Relaxed structures: LuInSc2Tl4Se8

Hydrostatic pressure was applied to LuInSc2Tl4Se8. The atoms and the lattice relaxed at each pressure.

LuInSc2Tl4Se8 (C2/m), at 0.5 GPa, relaxed in r2SCAN (VASP):
{"group": "C2/m", "cell": {"a": 13.884, "b": 8.009, "c": 8.989, "beta": 121.04}, "sites": [["In", "2c", 0, 0, 0.5], ["Lu", "2d", 0, 0.5, 0.5], ["Sc", "4f", 0.25, 0.25, 0.5], ["Se", "4i", 0.2338, 0, 0.6956], ["Se", "4i", 0.2355, 0.5, 0.6968], ["Se", "8j", 0.0198, 0.2482, 0.3008], ["Tl", "2a", 0, 0, 0], ["Tl", "2b", 0, 0.5, 0], ["Tl", "4e", 0.25, 0.25, 0]]}

LuInSc2Tl4Se8 (C2/m), at 0.5 GPa, relaxed in PBEsol (VASP):
{"group": "C2/m", "cell": {"a": 13.72, "b": 7.909, "c": 8.841, "beta": 121.24}, "sites": [["In", "2c", 0, 0, 0.5], ["Lu", "2d", 0, 0.5, 0.5], ["Sc", "4f", 0.25, 0.25, 0.5], ["Se", "4i", 0.2359, 0, 0.6995], ["Se", "4i", 0.237, 0.5, 0.7009], ["Se", "8j", 0.0189, 0.2492, 0.2965], ["Tl", "2a", 0, 0, 0], ["Tl", "2b", 0, 0.5, 0], ["Tl", "4e", 0.25, 0.25, 0]]}

LuInSc2Tl4Se8 (C2/m), at 1 GPa, relaxed in r2SCAN (VASP):
{"group": "C2/m", "cell": {"a": 13.838, "b": 7.981, "c": 8.959, "beta": 121.04}, "sites": [["In", "2c", 0, 0, 0.5], ["Lu", "2d", 0, 0.5, 0.5], ["Sc", "4f", 0.25, 0.25, 0.5], ["Se", "4i", 0.2341, 0, 0.6963], ["Se", "4i", 0.2357, 0.5, 0.6976], ["Se", "8j", 0.0195, 0.2482, 0.3], ["Tl", "2a", 0, 0, 0], ["Tl", "2b", 0, 0.5, 0], ["Tl", "4e", 0.25, 0.25, 0]]}

LuInSc2Tl4Se8 (C2/m), at 1 GPa, relaxed in PBEsol (VASP):
{"group": "C2/m", "cell": {"a": 13.673, "b": 7.881, "c": 8.815, "beta": 121.23}, "sites": [["In", "2c", 0, 0, 0.5], ["Lu", "2d", 0, 0.5, 0.5], ["Sc", "4f", 0.25, 0.25, 0.5], ["Se", "4i", 0.2362, 0, 0.7002], ["Se", "4i", 0.2373, 0.5, 0.7016], ["Se", "8j", 0.0187, 0.2493, 0.2957], ["Tl", "2a", 0, 0, 0], ["Tl", "2b", 0, 0.5, 0], ["Tl", "4e", 0.25, 0.25, 0]]}

LuInSc2Tl4Se8 (C2/m), at 2 GPa, relaxed in r2SCAN (VASP):
{"group": "C2/m", "cell": {"a": 13.751, "b": 7.929, "c": 8.906, "beta": 121.04}, "sites": [["In", "2c", 0, 0, 0.5], ["Lu", "2d", 0, 0.5, 0.5], ["Sc", "4f", 0.25, 0.25, 0.5], ["Se", "4i", 0.2346, 0, 0.6977], ["Se", "4i", 0.2362, 0.5, 0.6989], ["Se", "8j", 0.0191, 0.2483, 0.2986], ["Tl", "2a", 0, 0, 0], ["Tl", "2b", 0, 0.5, 0], ["Tl", "4e", 0.25, 0.25, 0]]}

LuInSc2Tl4Se8 (C2/m), at 2 GPa, relaxed in PBEsol (VASP):
{"group": "C2/m", "cell": {"a": 13.584, "b": 7.827, "c": 8.768, "beta": 121.2}, "sites": [["In", "2c", 0, 0, 0.5], ["Lu", "2d", 0, 0.5, 0.5], ["Sc", "4f", 0.25, 0.25, 0.5], ["Se", "4i", 0.2367, 0, 0.7016], ["Se", "4i", 0.2377, 0.5, 0.7029], ["Se", "8j", 0.0183, 0.2494, 0.2943], ["Tl", "2a", 0, 0, 0], ["Tl", "2b", 0, 0.5, 0], ["Tl", "4e", 0.25, 0.25, 0]]}
